Relaxed structures: S

Hydrostatic pressure was applied to S. The atoms and the lattice relaxed at each pressure.

S (P-1), relaxed in r2SCAN+D3(BJ) (VASP):
{"group": "P-1", "cell": {"a": 5.414, "b": 9.736, "c": 14.442, "alpha": 95.6, "beta": 99.9, "gamma": 100.41}, "sites": [["S", "2i", 0.0168, 0.802, 0.5652], ["S", "2i", 0.0644, 0.6805, 0.6727], ["S", "2i", 0.068, 0.9258, 0.2201], ["S", "2i", 0.0923, 0.5223, 0.3875], ["S", "2i", 0.0986, 0.3037, 0.0923], ["S", "2i", 0.2067, 0.9254, 0.3613], ["S", "2i", 0.2692, 0.5035, 0.0784], ["S", "2i", 0.2805, 0.1718, 0.021], ["S", "2i", 0.3168, 0.1291, 0.4272], ["S", "2i", 0.3481, 0.9095, 0.143], ["S", "2i", 0.3882, 0.4418, 0.827], ["S", "2i", 0.4462, 0.3199, 0.7121], ["S", "2i", 0.4745, 0.8931, 0.8754], ["S", "2i", 0.4804, 0.5608, 0.3927]]}

S (P-1), relaxed in rev-vdW-DF2 (VASP):
{"group": "P-1", "cell": {"a": 5.375, "b": 9.753, "c": 14.425, "alpha": 95.88, "beta": 99.94, "gamma": 100.27}, "sites": [["S", "2i", 0.0246, 0.8018, 0.5641], ["S", "2i", 0.0656, 0.9252, 0.2208], ["S", "2i", 0.0716, 0.6818, 0.6743], ["S", "2i", 0.0845, 0.5232, 0.3871], ["S", "2i", 0.0964, 0.3029, 0.0938], ["S", "2i", 0.209, 0.925, 0.3637], ["S", "2i", 0.2673, 0.5039, 0.0779], ["S", "2i", 0.2781, 0.169, 0.0199], ["S", "2i", 0.3188, 0.1314, 0.4298], ["S", "2i", 0.3505, 0.9061, 0.1429], ["S", "2i", 0.3821, 0.4398, 0.8269], ["S", "2i", 0.4449, 0.3162, 0.711], ["S", "2i", 0.4686, 0.8947, 0.8756], ["S", "2i", 0.4808, 0.5624, 0.3945]]}

S (P-1), at 0.5 GPa, relaxed in r2SCAN+D3(BJ) (VASP):
{"group": "P-1", "cell": {"a": 5.333, "b": 9.607, "c": 14.267, "alpha": 95.75, "beta": 99.83, "gamma": 100.39}, "sites": [["S", "2i", 0.0252, 0.8035, 0.5652], ["S", "2i", 0.0677, 0.924, 0.2207], ["S", "2i", 0.0691, 0.6816, 0.6745], ["S", "2i", 0.0901, 0.5237, 0.3867], ["S", "2i", 0.0959, 0.3055, 0.093], ["S", "2i", 0.2115, 0.9236, 0.3631], ["S", "2i", 0.2692, 0.5075, 0.0784], ["S", "2i", 0.2774, 0.1717, 0.0196], ["S", "2i", 0.3176, 0.13, 0.4298], ["S", "2i", 0.3506, 0.9068, 0.1421], ["S", "2i", 0.3805, 0.4397, 0.8278], ["S", "2i", 0.4369, 0.3167, 0.7106], ["S", "2i", 0.4707, 0.8932, 0.8765], ["S", "2i", 0.4844, 0.5607, 0.3939]]}

S (P-1), at 0.5 GPa, relaxed in rev-vdW-DF2 (VASP):
{"group": "P-1", "cell": {"a": 5.294, "b": 9.614, "c": 14.24, "alpha": 96.0, "beta": 99.82, "gamma": 100.22}, "sites": [["S", "2i", 0.0344, 0.8032, 0.5642], ["S", "2i", 0.065, 0.9241, 0.2213], ["S", "2i", 0.0768, 0.6828, 0.6764], ["S", "2i", 0.082, 0.5248, 0.3861], ["S", "2i", 0.0936, 0.3053, 0.0944], ["S", "2i", 0.2135, 0.9234, 0.3655], ["S", "2i", 0.2673, 0.5086, 0.0778], ["S", "2i", 0.2746, 0.1692, 0.0182], ["S", "2i", 0.3187, 0.1327, 0.4326], ["S", "2i", 0.3527, 0.9037, 0.142], ["S", "2i", 0.3742, 0.4374, 0.8279], ["S", "2i", 0.4358, 0.3128, 0.7096], ["S", "2i", 0.4648, 0.8945, 0.8769], ["S", "2i", 0.4845, 0.562, 0.3957]]}

S (P-1), at 1 GPa, relaxed in r2SCAN+D3(BJ) (VASP):
{"group": "P-1", "cell": {"a": 5.275, "b": 9.509, "c": 14.124, "alpha": 95.84, "beta": 99.81, "gamma": 100.38}, "sites": [["S", "2i", 0.0319, 0.8045, 0.5654], ["S", "2i", 0.0675, 0.9231, 0.2209], ["S", "2i", 0.0729, 0.682, 0.676], ["S", "2i", 0.0892, 0.525, 0.3862], ["S", "2i", 0.0946, 0.3069, 0.0937], ["S", "2i", 0.2153, 0.9227, 0.3644], ["S", "2i", 0.2692, 0.5106, 0.0783], ["S", "2i", 0.2759, 0.1719, 0.0186], ["S", "2i", 0.3179, 0.1313, 0.4316], ["S", "2i", 0.3523, 0.905, 0.1414], ["S", "2i", 0.3745, 0.4378, 0.8285], ["S", "2i", 0.4301, 0.3141, 0.7096], ["S", "2i", 0.4672, 0.8931, 0.8771], ["S", "2i", 0.4878, 0.5605, 0.3947]]}

S (P-1), at 1.5 GPa, relaxed in r2SCAN+D3(BJ) (VASP):
{"group": "P-1", "cell": {"a": 5.228, "b": 9.424, "c": 14.01, "alpha": 95.96, "beta": 99.77, "gamma": 100.35}, "sites": [["S", "2i", 0.0378, 0.8055, 0.5655], ["S", "2i", 0.0674, 0.9225, 0.2212], ["S", "2i", 0.0763, 0.6828, 0.6773], ["S", "2i", 0.0881, 0.5258, 0.3857], ["S", "2i", 0.0929, 0.3081, 0.0942], ["S", "2i", 0.2184, 0.9218, 0.3654], ["S", "2i", 0.2693, 0.5131, 0.0782], ["S", "2i", 0.2738, 0.1717, 0.0177], ["S", "2i", 0.3179, 0.1324, 0.4332], ["S", "2i", 0.3539, 0.9033, 0.1409], ["S", "2i", 0.3698, 0.4368, 0.8291], ["S", "2i", 0.4248, 0.3124, 0.7087], ["S", "2i", 0.4647, 0.893, 0.8777], ["S", "2i", 0.4902, 0.5598, 0.3953]]}

S (P-1), at 1.5 GPa, relaxed in rev-vdW-DF2 (VASP):
{"group": "P-1", "cell": {"a": 5.19, "b": 9.419, "c": 13.976, "alpha": 96.21, "beta": 99.71, "gamma": 100.13}, "sites": [["S", "2i", 0.0481, 0.8053, 0.5644], ["S", "2i", 0.0635, 0.9231, 0.2218], ["S", "2i", 0.0794, 0.5268, 0.385], ["S", "2i", 0.0848, 0.6843, 0.6794], ["S", "2i", 0.0903, 0.3083, 0.0957], ["S", "2i", 0.2195, 0.9213, 0.3677], ["S", "2i", 0.2674, 0.5148, 0.0775], ["S", "2i", 0.2699, 0.1691, 0.0162], ["S", "2i", 0.318, 0.135, 0.4361], ["S", "2i", 0.3549, 0.8999, 0.1406], ["S", "2i", 0.3636, 0.4346, 0.8294], ["S", "2i", 0.4246, 0.3086, 0.7076], ["S", "2i", 0.4596, 0.8944, 0.8783], ["S", "2i", 0.4898, 0.5606, 0.397]]}
